Relaxed structures: AuInO2

In AuInO2, every In atom was replaced by Al, Sc or La. Each began in the structure of AuInO2, and the atoms and the lattice relaxed within its symmetry.

AuLaO2 (P63/mmc), relaxed in PBEsol (VASP):
{"group": "P6_3/mmc", "cell": {"a": 3.849, "c": 11.79}, "sites": [["Au", "2c", "1/3", "2/3", 0.25], ["La", "2a", 0, 0, 0], ["O", "4f", "1/3", "2/3", 0.0812]]}

AuScO2 (P63/mmc), held on the lattice of AuInO2, relaxed in PBEsol (VASP):
{"group": "P6_3/mmc", "cell": {"a": 3.313, "c": 12.338}, "sites": [["Au", "2c", "1/3", "2/3", 0.25], ["O", "4f", "1/3", "2/3", 0.0818], ["Sc", "2a", 0, 0, 0]]}
